Crystal record: CsRbMg2I6 (P-6m2)

This crystal was modelled from CsMgCl3 (P63/mmc) by replacing 50% of the Cs by Rb in an ordered pattern, then replacing Cl by I.

Method
We optimised the atoms and lattice with plane-wave PBE in VASP, keeping the symmetry. We then ran the hybrid HSE06@PBE (GPAW) and mBJ (VASP) on the result. For comparison we relaxed it with the machine-learned potential PET-MAD-S 1.6+D3(BJ).

Computing times, on virtual CPUs of a shared server
Method | k-points | One run
PBE (VASP) | 4×4×4 | not given
mBJ (VASP) | 4×4×4 | not given
HSE06@PBE (GPAW) | 2×2×3 | 74 s on 4 CPUs
PET-MAD-S 1.6+D3(BJ) | n/a | 1 s on 1 CPU
One run is the wall time to compute the 10-atom cell from scratch, at fixed geometry with those k-points, plus any analysis of its bands, orbitals and charges, which differs between methods.

Spin-orbit coupling is left out of the properties listed below, though the crystal holds I. The formation energy's elemental references include the I2 molecule. In PBE, the conduction edge lies off the points of symmetry and was only roughly located, which at times puts the electron mass 10% or more off.

Structure
Hexagonal, P-6m2 (No. 187), with a = 8.348 Å, c = 7.115 Å
Mg 2g (0, 0, 0.250)
I 3k (0.3235, 0.1617, 1/2), 3j (0.1621, 0.3242, 0)
Rb 1d (1/3, 2/3, 1/2)
Cs 1e (2/3, 1/3, 0)

Mg has 6 I at 2.94 Å.

Stability
At 0 K, PET-MAD-S 1.6+D3(BJ) finds no imaginary vibration in a supercell of 80 atoms.

Properties
Property | Method and value
Band gap (eV) | PBE gives 3.09, HSE06@PBE gives 4.01, mBJ gives 4.27
Formation energy (eV/atom) | PBE gives −1.369, PET-MAD-S 1.6+D3(BJ) gives −1.687
Volume per atom (Å³) | PBE gives 42.94, PET-MAD-S 1.6+D3(BJ) gives 39.39
Bulk modulus (GPa) | PET-MAD-S 1.6+D3(BJ) gives 17
Harmonic-mean electron mass (m_e) | PBE gives 0.598
Harmonic-mean hole mass (m_e) | PBE gives 1.05

In PBE the gap is indirect; the valence edge is mainly I p. Local-orbital LDA in the program CP2K disagrees on the harmonic-mean hole mass, giving 0.76 m_e.